Tetragonal TaNbSe5 from first principles

TaNbSe5 was derived from TaNbO5 (I4mm; itself made from Ta2O5 by substitution) by replacing O by Se.

Structure relaxed by PBE in the program VASP. Relaxed separately: the machine-learned potential SevenNet-l3i5.

Computing times, on virtual CPUs of a shared server
Method | k-points | One run
PBE (VASP) | 8×8×8 | 3 min on 4 CPUs
SevenNet-l3i5 | n/a | under 1 s on 1 CPU
One run is the wall time to compute the 7-atom cell from scratch, at fixed geometry with those k-points, plus any analysis of its bands, orbitals and charges, which differs between methods.

A machine-learned potential finds that this structure, once disturbed, distorts and gains at least 184 meV per atom. The density of states is a broadened average over interpolated bands, and can be 20% or more from the value at the Fermi level itself.

{"space_group": "I4mm (No. 107)", "abc_angstrom": [6.842, 6.842, 12.001], "angles": [90, 90, 90], "sites": [["Se", "2a", 0, 0, 0.0004], ["Se", "8c", 0.251, 0.251, 0.2493], ["Nb", "2a", 0, 0, 0.2018], ["Ta", "2a", 0, 0, 0.8007]]}

Property | PBE | SevenNet-l3i5
Formation energy (eV/atom) | −0.299 | −0.299
Volume per atom (Å³) | 40.13 | 42.24
Density of states at E_F (states/eV per atom) | 0.54 | n/a

It has no band gap in PBE, and the states at the Fermi level are mainly Se p, Nb d and Ta d.

At 0 K, SevenNet-l3i5 finds it unstable, with imaginary vibration at the zone centre (down to 57i cm⁻¹).